TaNb5Te8 (Pm)

TaNb5Te8 was derived from Nb3Te4 (P63/m) by replacing 16.7% of the Nb by Ta in an ordered pattern.

Structure relaxed by r2SCAN in the program VASP. Also run on that structure: OFR2 (VASP). Relaxed separately: PBEsol (GPAW) and the machine-learned potential PET-OMat-S.

Computing times, on virtual CPUs of a shared Intel Xeon server
Method | k-points | One run
r2SCAN (VASP) | 3×3×8 | not given
r2SCAN (GPAW) | 3×3×8 | 14 min on 8 CPUs
PBEsol (GPAW) | 3×3×8 | 2 min on 6 CPUs
OFR2 (VASP) | 3×3×8 | not given
PET-OMat-S | n/a | under 1 s on 1 CPU
PBEsol+DMFT (w2dynamics) | 10×4×4 | not given
One run is the wall time to compute the 14-atom cell from scratch, at fixed geometry with those k-points, plus any analysis of its bands, orbitals and charges, which differs between methods. DMFT's k-points and times are for primitive cells, which can have fewer atoms, and one run covers its bands and all the iterations of its loop.

OFR2 is an orbital-free form of r2SCAN, made for metals, which takes the density's Laplacian in place of the kinetic energy density. The density of states is a broadened average over interpolated bands, and can be 20% or more from the value at the Fermi level itself.

The crystal is monoclinic (Pm). Its primitive cell in POSCAR format:
TaNb5Te8
1.0
10.7915 -0.0007 0
-5.3964 9.3565 0
0 0 3.6592
Ta Nb Te
1 5 8
Direct
0.9002 0.511 0.75
0.1002 0.489 0.25
0.5122 0.6121 0.25
0.488 0.3878 0.75
0.6127 0.1004 0.75
0.3875 0.8993 0.25
0.3335 0.667 0.75
0.6672 0.3338 0.25
0.7271 0.6614 0.75
0.2736 0.3383 0.25
0.6621 0.9355 0.25
0.3383 0.0644 0.75
0.9353 0.2732 0.75
0.0621 0.7269 0.25

Method | Formation energy (eV/atom) | Volume per atom (Å³) | Bulk modulus (GPa) | Density of states within 0.4 eV of E_F (states/eV per atom)
r2SCAN | −0.527 | 26.39 | n/a | 0.41
PBEsol | −0.479 | 25.06 | n/a | 0.42
PET-OMat-S | −0.452 | 26.59 | 59 | n/a
OFR2 | n/a | n/a | n/a | 0.45

It has no band gap in r2SCAN, and the states at the Fermi level are mainly Nb d. Dynamical mean-field theory (PBEsol+DMFT in w2dynamics; U = 3 eV and J = 0.48 eV on Nb d; a static U of 2 eV on Te p) describes the paramagnet at 600 K. Such results depend on U and J, and some true Mott insulators stay metals. The paramagnet is a Fermi liquid. It has a mass enhancement of 1.1 and no large unscreened d moment.

At 0 K, PET-OMat-S finds no imaginary vibration in a supercell of 56 atoms.